Relaxed structures: Cs2NaSbCl6

One point defect at a time was put into Cs2NaSbCl6: Cs interstitial; Li interstitial; O interstitial. The perfect cell has 30 atoms. Its lattice was held, and the atoms relaxed.

A neutral Li interstitial in Cs2NaSbCl6 (Fm-3m), 30-atom cell, spin-polarized, relaxed in HSE06:
31
Lattice="0 -5.4379 -5.4379 0 -5.4379 5.4379 -16.3136 0 5.4379" pbc="T T T"
Cl -0.051 -5.531 -2.782
Cl -5.533 -6.214 -2.639
Cl -4.862 -3.276 -0.33
Cl -2.559 -5.94 -0.053
Cl -13.625 -5.54 -0.108
Sb -0.003 -5.537 -0.116
Sb -11.02 -5.345 -0.12
Cl -8.35 -5.186 -0.134
Cl -0.137 -2.826 -0.105
Na -5.477 -5.774 0.21
Cl -5.671 -8.012 1.489
Cs -13.73 -8.142 2.536
Cl -11.066 -5.305 2.53
Cs -2.67 -2.754 2.454
Cs -2.357 -8.169 2.627
Cs -8.479 -2.578 2.564
Cs -8.787 -7.935 2.695
Cs -13.663 -2.702 2.669
Cl -5.646 -4.579 2.929
Li -5.546 -9.463 3.145
Sb -5.549 -5.492 5.215
Cl -2.887 -5.301 5.164
Cl -11.201 -8.147 5.334
Cl -8.232 -5.489 5.298
Na -0.131 -5.479 5.311
Na -10.956 -5.35 5.329
Cl -13.672 -5.284 5.281
Cl -10.91 -2.56 5.313
Cl -16.026 -8.128 5.355
Cl -16.25 -5.48 7.963
Cl -11.059 -5.336 8.111

A neutral Li interstitial in Cs2NaSbCl6 (Fm-3m), 30-atom cell, spin-polarized, relaxed in PBEsol:
31
Lattice="0 -5.3559 -5.3559 0 -5.3559 5.3559 -16.0676 0 5.3559" pbc="T T T"
Cl -0.024 -5.495 -2.765
Cl -5.317 -6.11 -2.597
Li -5.912 -4.01 -1.936
Cl -8.036 -4.851 -0.474
Sb -10.801 -5.172 -0.228
Cl -4.718 -3.246 -0.192
Cl -13.336 -5.48 -0.118
Cl -0.163 -2.814 -0.111
Cl -2.536 -6.006 -0.018
Na -5.316 -5.765 0.356
Cl -5.741 -7.978 1.64
Cs -13.568 -8.023 2.433
Cl -10.83 -5.033 2.432
Cs -2.598 -2.809 2.465
Cs -8.23 -2.498 2.457
Cs -2.47 -8.253 2.629
Cs -8.802 -7.684 2.595
Cs -13.455 -2.649 2.608
Cl -5.554 -4.553 2.92
Cl -11.17 -7.942 5.125
Cl -10.66 -2.459 5.109
Sb -16.061 -5.498 5.243
Na -0.116 -5.426 5.226
Na -10.771 -5.201 5.17
Cl -2.803 -5.242 5.154
Cl -13.452 -5.126 5.153
Cl -15.666 -8.073 5.254
Cl -8.121 -5.432 5.309
Sb -5.436 -5.422 5.275
Cl -15.959 -5.445 7.869
Cl -10.991 -5.194 7.898

A neutral Li interstitial in Cs2NaSbCl6 (Fm-3m), 30-atom cell, spin-polarized, relaxed in r2SCAN:
31
Lattice="0 -5.3916 -5.3916 0 -5.3916 5.3916 -16.1747 0 5.3916" pbc="T T T"
Cl -0.016 -5.472 -2.785
Cl -5.469 -6.187 -2.612
Cl -4.845 -3.221 -0.308
Cl -2.583 -5.849 -0.061
Sb -0.01 -5.487 -0.116
Cl -13.524 -5.443 -0.113
Sb -10.924 -5.298 -0.114
Cl -8.235 -5.163 -0.144
Cl -0.072 -2.779 -0.104
Na -5.436 -5.722 0.205
Cl -5.597 -7.958 1.445
Cs -2.609 -2.75 2.446
Cs -13.594 -8.067 2.529
Cl -10.992 -5.265 2.542
Cs -2.335 -8.119 2.608
Cs -13.562 -2.681 2.636
Cs -8.419 -2.557 2.554
Cs -8.691 -7.86 2.671
Cl -5.594 -4.54 2.855
Li -5.517 -9.388 3.124
Cl -2.838 -5.319 5.111
Sb -5.51 -5.462 5.15
Cl -15.944 -8.09 5.291
Cl -11.079 -8.05 5.305
Na -0.128 -5.434 5.263
Cl -13.547 -5.296 5.254
Na -10.868 -5.302 5.289
Cl -8.191 -5.344 5.286
Cl -10.88 -2.56 5.274
Cl -16.108 -5.427 7.918
Cl -10.976 -5.29 8.028

A neutral Li interstitial in Cs2NaSbCl6 (Fm-3m), 30-atom cell, spin-polarized, relaxed in r2SCAN+D3(BJ)-ATM:
31
Lattice="0 -5.359 -5.359 0 -5.359 5.359 -16.077 0 5.359" pbc="T T T"
Cl -0.008 -5.436 -2.776
Cl -5.434 -6.163 -2.595
Cl -4.801 -3.196 -0.3
Cl -8.166 -5.116 -0.156
Cl -2.583 -5.83 -0.063
Sb -0.014 -5.452 -0.114
Cl -13.444 -5.414 -0.116
Sb -10.856 -5.264 -0.119
Cl -0.068 -2.753 -0.102
Na -5.406 -5.688 0.207
Cl -5.568 -7.917 1.434
Cs -2.583 -2.737 2.44
Cs -13.51 -8.015 2.51
Cl -10.932 -5.229 2.532
Cs -8.368 -2.546 2.538
Cs -2.323 -8.08 2.589
Cs -13.482 -2.662 2.621
Cs -8.642 -7.813 2.655
Cl -5.561 -4.514 2.829
Li -5.493 -9.334 3.114
Sb -5.477 -5.434 5.125
Cl -2.812 -5.279 5.089
Na -0.127 -5.397 5.232
Cl -13.464 -5.256 5.224
Cl -10.813 -2.551 5.237
Cl -15.837 -8.047 5.257
Cl -11.029 -7.992 5.268
Na -10.802 -5.271 5.253
Cl -8.15 -5.306 5.267
Cl -16.01 -5.393 7.879
Cl -10.92 -5.261 7.969

A neutral O interstitial in Cs2NaSbCl6 (Fm-3m), 30-atom cell, relaxed in HSE06:
31
Lattice="0 -5.4379 -5.4379 0 -5.4379 5.4379 -16.3136 0 5.4379" pbc="T T T"
Cl -5.373 -5.208 -2.715
Cl -0.043 -5.38 -2.539
Cl -5.755 -8.227 -0.23
Sb -10.896 -5.4 0.045
Cl -8.265 -5.167 -0.014
Cl -13.527 -5.633 0.104
Na -16.297 -5.369 0.103
Na -5.47 -5.432 0.114
Sb -0.052 -5.376 0.105
Cl -0.249 -2.741 0.115
Cl -2.693 -5.631 0.172
Cl -5.256 -2.63 0.317
Cs -8.126 -8.336 2.45
Cs -8.149 -2.504 2.559
Cl -10.847 -5.661 2.675
Cs -13.672 -8.1 2.823
Cs -13.69 -2.641 2.83
Cs -2.702 -8.108 2.853
Cl -5.594 -5.739 2.894
Cs -2.695 -2.656 2.862
Cl -8.539 -5.557 4.673
Cl -10.693 -2.582 5.236
Cl -16.032 -8.002 5.538
Na -11.138 -5.4 5.517
Sb -5.392 -5.419 5.534
Cl -13.748 -5.08 5.463
Cl -2.617 -5.078 5.474
Cl -11.158 -8.192 5.73
O -7.479 -5.545 5.954
Cl -16.228 -5.38 8.178
Cl -10.924 -5.191 8.249

A neutral O interstitial in Cs2NaSbCl6 (Fm-3m), 30-atom cell, relaxed in PBEsol:
31
Lattice="0 -5.3559 -5.3559 0 -5.3559 5.3559 -16.0676 0 5.3559" pbc="T T T"
Cl -5.269 -5.09 -2.676
Cl -0.071 -5.27 -2.497
Cl -5.678 -8.092 -0.329
Cl -8.118 -5.031 -0.11
Sb -10.721 -5.321 0.035
Na -5.392 -5.359 0.09
Na -16.046 -5.275 0.129
Sb -0.063 -5.28 0.13
Cl -13.337 -5.6 0.179
Cl -2.67 -5.596 0.205
Cl -0.31 -2.66 0.154
Cl -5.083 -2.624 0.35
Cs -7.998 -8.236 2.315
Cs -8.005 -2.506 2.457
Cl -10.557 -5.704 2.669
Cs -13.485 -7.957 2.814
Cs -2.673 -7.985 2.842
Cl -5.522 -5.746 2.805
Cs -13.521 -2.557 2.83
Cs -2.649 -2.58 2.852
Cl -8.447 -5.545 4.558
Cl -10.483 -2.564 5.03
Na -10.964 -5.318 5.428
Sb -5.304 -5.348 5.425
Cl -13.529 -4.919 5.387
Cl -2.585 -4.932 5.406
Cl -15.749 -7.889 5.469
Cl -11.042 -8.065 5.739
O -7.393 -5.485 5.888
Cl -15.974 -5.291 8.11
Cl -10.844 -5.018 8.132

A neutral O interstitial in Cs2NaSbCl6 (Fm-3m), 30-atom cell, relaxed in r2SCAN:
31
Lattice="0 -5.3916 -5.3916 0 -5.3916 5.3916 -16.1747 0 5.3916" pbc="T T T"
Cl -5.291 -5.219 -2.668
Cl -0.031 -5.337 -2.552
Cl -5.631 -8.11 -0.162
Sb -10.796 -5.352 0.039
Cl -8.166 -5.198 -0.031
Cl -13.435 -5.502 0.097
Cl -2.705 -5.498 0.143
Na -5.427 -5.375 0.104
Na -16.148 -5.338 0.092
Sb -0.062 -5.342 0.091
Cl -0.152 -2.697 0.105
Cl -5.307 -2.627 0.214
Cs -8.044 -8.234 2.486
Cs -8.076 -2.495 2.562
Cl -10.738 -5.535 2.692
Cs -13.553 -8.036 2.783
Cs -2.685 -8.02 2.817
Cl -5.538 -5.574 2.822
Cs -2.7 -2.66 2.804
Cs -13.56 -2.641 2.783
Cl -8.475 -5.461 4.676
Cl -10.675 -2.598 5.256
Cl -13.613 -5.159 5.426
Cl -2.593 -5.154 5.448
Cl -16.006 -7.978 5.474
Sb -5.349 -5.362 5.499
Na -11.029 -5.347 5.47
Cl -10.989 -8.098 5.602
O -7.431 -5.433 6.002
Cl -16.121 -5.351 8.125
Cl -10.82 -5.208 8.163

A neutral O interstitial in Cs2NaSbCl6 (Fm-3m), 30-atom cell, relaxed in r2SCAN+D3(BJ)-ATM:
31
Lattice="0 -5.359 -5.359 0 -5.359 5.359 -16.077 0 5.359" pbc="T T T"
Cl -5.243 -5.172 -2.645
Cl -0.034 -5.298 -2.542
Cl -5.607 -8.057 -0.183
Sb -10.73 -5.322 0.032
Cl -8.108 -5.156 -0.043
Cl -13.361 -5.479 0.1
Cl -2.699 -5.476 0.147
Na -16.047 -5.303 0.096
Na -5.396 -5.346 0.101
Sb -0.066 -5.307 0.094
Cl -0.164 -2.668 0.114
Cl -5.262 -2.621 0.225
Cs -7.997 -8.184 2.465
Cs -8.033 -2.491 2.54
Cl -10.672 -5.521 2.679
Cs -13.471 -7.985 2.769
Cs -2.666 -7.965 2.808
Cl -5.499 -5.56 2.791
Cs -13.478 -2.623 2.768
Cs -2.684 -2.641 2.79
Cl -8.423 -5.442 4.653
Cl -10.601 -2.593 5.201
Cl -15.9 -7.935 5.441
Na -10.96 -5.315 5.43
Cl -13.526 -5.112 5.395
Cl -2.575 -5.103 5.422
Sb -5.313 -5.33 5.467
Cl -10.932 -8.042 5.573
O -7.392 -5.404 5.986
Cl -16.024 -5.32 8.09
Cl -10.761 -5.166 8.101
